Relaxed structures: MgGa2As2

In MgGa2As2, every As atom was replaced by P or Sb. Each began in the structure of MgGa2As2, and the atoms and the lattice relaxed within its symmetry.

MgGa2P2 (R-3m), held on the lattice of MgGa2As2, relaxed in PBE:
{"group": "R-3m", "cell": {"a": 3.942, "c": 24.508}, "sites": [["Ga", "6c", 0, 0, 0.4476], ["Mg", "3a", 0, 0, 0], ["P", "6c", 0, 0, 0.2622]]}
